Orthorhombic SrLuAgSSe2 from first principles

This crystal was built from SrYAgSSe2 (Cmcm) by replacing Y by Sc, then replacing Sc by Lu.

The geometry is from r2SCAN (VASP, 500 eV cutoff) under symmetry constraints. Single-point runs followed with the hybrid HSE06 (VASP). Values from PBEsol (GPAW) and the machine-learned potential SevenNet-0 follow a separate relaxation.

Computing times, on virtual CPUs of a shared Intel Xeon server
Method | k-points | One run
r2SCAN (VASP) | 7×7×3 | not given
r2SCAN (GPAW) | 7×7×3 | 27 min on 8 CPUs
PBEsol (GPAW) | 7×7×3 | 4.8 min on 8 CPUs
HLE17 (VASP) | 7×7×3 | not given
HSE06 (VASP) | 4×4×2 | not given
SevenNet-0 | n/a | under 1 s on 1 CPU
One run is the wall time to compute the 12-atom cell from scratch, at fixed geometry with those k-points, plus any analysis of its bands, orbitals and charges, which differs between methods. Semilocal runs correct the energies, forces and stresses of HSE06 (VASP) for a coarse k-mesh, and a single run's time leaves them out.

The formation energy's elemental references include the S8 molecule. The HSE06 k-mesh is coarse, which can put its gap about 0.05 eV off.

The crystal is orthorhombic (Cmcm). Its primitive cell in fractional coordinates:
a, b, c = 7.107, 7.107, 10.294 Å; α, β, γ = 90°, 90°, 146.29°
S 0.9188 0.0812 0.25
S 0.0812 0.9188 0.75
Se 0.6412 0.3588 0.0496
Se 0.3588 0.6412 0.9504
Se 0.3588 0.6412 0.5496
Se 0.6412 0.3588 0.4504
Sr 0.257 0.743 0.25
Sr 0.743 0.257 0.75
Lu 0 0 0
Lu 0 0 0.5
Ag 0.526 0.474 0.25
Ag 0.474 0.526 0.75

At 0 K, SevenNet-0 finds no imaginary vibration in a supercell of 48 atoms.

Band gap (eV): r2SCAN gives 1.85, HSE06 gives 2.37, PBEsol gives 1.31
Formation energy (eV/atom): r2SCAN gives −1.743, PBEsol gives −1.534, SevenNet-0 gives −1.529
Volume per atom (Å³): r2SCAN gives 24.05, PBEsol gives 23.01, SevenNet-0 gives 24.33
Bulk modulus (GPa): SevenNet-0 gives 52
Harmonic-mean electron mass (m_e): r2SCAN gives 0.564
Harmonic-mean hole mass (m_e): r2SCAN gives 0.45

In r2SCAN the gap is indirect; the valence edge is mainly Se p, S p and Ag d.